Relaxed structures: Si7Ge

In Si7Ge, every Ge atom was replaced by C or Sn. Each began in the structure of Si7Ge, and the atoms and the lattice relaxed within its symmetry.

SnSi7 (P-43m), held on the lattice of Si7Ge, relaxed in r2SCAN (VASP):
{"group": "P-43m", "cell": {"a": 5.465}, "sites": [["Si", "3d", 0, 0, 0.5], ["Si", "4e", 0.2378, 0.2378, 0.7622], ["Sn", "1b", 0.5, 0.5, 0.5]]}

SnSi7 (P-43m), held on the lattice of Si7Ge, relaxed in PBEsol (VASP):
{"group": "P-43m", "cell": {"a": 5.461}, "sites": [["Si", "3d", 0, 0, 0.5], ["Si", "4e", 0.2376, 0.2376, 0.7624], ["Sn", "1b", 0.5, 0.5, 0.5]]}

SnSi7 (P-43m), held on the lattice of Si7Ge, relaxed in LDA (CP2K):
{"group": "P-43m", "cell": {"a": 5.412}, "sites": [["Si", "3d", 0, 0, 0.5], ["Si", "4e", 0.2384, 0.2384, 0.7616], ["Sn", "1b", 0.5, 0.5, 0.5]]}
